Relaxed structures: Cd3CTe

Hydrostatic pressure was applied to Cd3CTe. The atoms and the lattice relaxed at each pressure.

Cd3CTe (Pmmm), at 1 GPa, relaxed in PBE (VASP) (doubtful):
{"group": "Pmmm", "cell": {"a": 3.804, "b": 4.349, "c": 7.03}, "sites": [["C", "1h", 0.5, 0.5, 0.5], ["Cd", "1d", 0.5, 0, 0.5], ["Cd", "2r", 0, 0.5, 0.2788], ["Te", "1a", 0, 0, 0]]}

Cd3CTe (Pmmm), at 2 GPa, relaxed in PBE (VASP) (doubtful):
{"group": "Pmmm", "cell": {"a": 3.768, "b": 4.34, "c": 6.985}, "sites": [["C", "1h", 0.5, 0.5, 0.5], ["Cd", "1d", 0.5, 0, 0.5], ["Cd", "2r", 0, 0.5, 0.2781], ["Te", "1a", 0, 0, 0]]}

Cd3CTe (Pmmm), at 4 GPa, relaxed in PBE (VASP) (doubtful):
{"group": "Pmmm", "cell": {"a": 3.706, "b": 4.323, "c": 6.906}, "sites": [["C", "1h", 0.5, 0.5, 0.5], ["Cd", "1d", 0.5, 0, 0.5], ["Cd", "2r", 0, 0.5, 0.2767], ["Te", "1a", 0, 0, 0]]}
